Trigonal Ti3Nb3C4Si2 from first principles

Ti3Nb3C4Si2 was built from Ti3Ta3C4Si2 (P3m1; itself made from Ti3C2Si by substitution) by replacing Ta by Nb.

Method
Structure relaxed by PBEsol in the program VASP. Relaxed separately: the machine-learned potential SevenNet-l3i5.

Computing times, on virtual CPUs of a shared server
Method | k-points | One run
PBEsol (VASP) | 12×12×2 | 3.2 min on 2 CPUs
r2SCAN (VASP) | 12×12×2 | 6.5 min on 4 CPUs
SevenNet-l3i5 | n/a | under 1 s on 1 CPU
One run is the wall time to compute the 12-atom cell from scratch, at fixed geometry with those k-points, plus any analysis of its bands, orbitals and charges, which differs between methods.

The density of states is a broadened average over interpolated bands, and can be 20% or more from the value at the Fermi level itself. The formation energy's elemental references include diamond-cubic C.

Structure
data_Ti3Nb3C4Si2
_symmetry_space_group_name_H-M 'P3m1'
_symmetry_Int_Tables_number 156
_cell_length_a 3.094
_cell_length_b 3.094
_cell_length_c 17.731
_cell_angle_alpha 90
_cell_angle_beta 90
_cell_angle_gamma 120
loop_
_atom_site_label
_atom_site_fract_x
_atom_site_fract_y
_atom_site_fract_z
C1 0.3333 0.6667 0.4223
C2 0.6667 0.3333 0.9331
C3 0.3333 0.6667 0.0741
C4 0.6667 0.3333 0.5714
Si1 0 0 0.7522
Si2 0 0 0.2474
Ti1 0.6667 0.3333 0.3599
Ti2 0.6667 0.3333 0.1358
Ti3 0 0 0.0025
Nb1 0.3333 0.6667 0.8647
Nb2 0.3333 0.6667 0.6394
Nb3 0 0 0.4972

Properties
Property | Method and value
Formation energy (eV/atom) | PBEsol gives −0.790, SevenNet-l3i5 gives −0.743
Volume per atom (Å³) | PBEsol gives 12.25, SevenNet-l3i5 gives 12.66
Bulk modulus (GPa) | SevenNet-l3i5 gives 192
Density of states within 0.4 eV of E_F (states/eV per atom) | PBEsol gives 0.40

It has no band gap in PBEsol, and the states at the Fermi level are mainly Nb d and Ti d.

Stability
At 0 K, SevenNet-l3i5 finds no imaginary vibration in a supercell of 48 atoms.